Relaxed structures: SiGe3N4O2

One point defect at a time was put into SiGe3N4O2: N vacancy (site 1 of 4); Ge vacancy (site 3 of 3). The perfect cell has 30 atoms. Its lattice was held, and the atoms relaxed.

A neutral N vacancy (site 1 of 4) in SiGe3N4O2 (P1), 30-atom cell, spin-polarized, relaxed in PBEsol (VASP):
29
Lattice="-4.6085 2.8636 -5.0515 4.6377 2.869 -5.0752 0.0097 -5.7007 -5.0453" pbc="T T T"
O 0.06 -1.078 -11.648
Si 1.63 -0.84 -11.346
Ge -1.659 -0.865 -11.192
N 1.97 -0.685 -9.654
N -1.909 -0.823 -9.387
O -0.006 1.423 -9.107
Ge 2.998 -1.941 -8.725
Ge -1.645 0.856 -8.702
Ge 1.632 0.883 -8.738
Ge -3.012 -2.134 -8.539
N 2.012 0.669 -6.96
N -2.586 3.498 -6.972
N 2.642 3.664 -6.984
N 2.582 -2.104 -6.941
N -1.991 0.745 -6.916
O 0.081 -1.195 -6.633
Ge -1.631 -0.953 -6.187
Si 1.618 -0.857 -6.217
Si -2.989 1.981 -6.231
Ge 3.033 2.005 -6.229
N -2.693 2.08 -4.551
N 1.924 -0.754 -4.523
N -1.821 -0.782 -4.353
N 2.754 2.114 -4.439
O 0.028 1.472 -4.03
O 0.017 -4.276 -3.922
Ge -1.607 0.893 -3.705
Ge 1.646 0.854 -3.695
O 0.067 -1.213 -1.58
